Crystal record: HfMn (Pm-3m)

HfMn was built from HfCu (Cm; itself made from CuZr by substitution) by relaxing it anew from the CsCl type structure, then replacing Cu by Mn.

How was it computed?
The geometry is from PBEsol (GPAW, 550 eV cutoff) under symmetry constraints. Values from the machine-learned potential MACE-MPA-0 and PBE (VASP) follow a separate relaxation.

Computing times, on virtual CPUs of a shared server
Method | k-points | One run
PBEsol (GPAW) | 11×11×11 | 56 s on 2 CPUs
PBE (VASP) | 11×11×11 | not given
r2SCAN (VASP) | 11×11×11 | not given
MACE-MPA-0 | n/a | under 1 s on 1 CPU
One run is the wall time to compute the 2-atom cell from scratch, at fixed geometry with those k-points, plus any analysis of its bands, orbitals and charges, which differs between methods.

The density of states is a broadened average over interpolated bands, and can be 20% or more from the value at the Fermi level itself. The formation energy's elemental references include antiferromagnetic fcc Mn. Bulk HfMn was computed with parallel spins. At its relaxed geometry under PBEsol, the lower of two antiparallel starts ends about 15 meV per magnetic atom higher, and no other order was tried.

Where are the atoms?
data_HfMn
_symmetry_space_group_name_H-M 'Pm-3m'
_symmetry_Int_Tables_number 221
_cell_length_a 3.134
_cell_length_b 3.134
_cell_length_c 3.134
_cell_angle_alpha 90
_cell_angle_beta 90
_cell_angle_gamma 90
loop_
_atom_site_label
_atom_site_fract_x
_atom_site_fract_y
_atom_site_fract_z
Hf1 0 0 0
Mn1 0.5 0.5 0.5

What is known of its stability?
At 0 K, PBEsol finds no imaginary vibration at the zone centre.

What does the calculation predict?
Property | Method and value
Formation energy (eV/atom) | PBEsol gives −0.138, MACE-MPA-0 gives −0.185, PBE gives −0.156
Spin moment per atom (μB) | PBEsol gives 0.36, PBE gives 0.36
Volume per atom (Å³) | PBEsol gives 15.39, MACE-MPA-0 gives 15.96, PBE gives 15.86
Bulk modulus (GPa) | PBEsol gives 170, MACE-MPA-0 gives 127, PBE gives 156
Density of states at E_F (states/eV per atom) | PBEsol gives 1.17, PBE gives 1.19

It has no band gap in PBEsol, and the states at the Fermi level are mainly Mn d.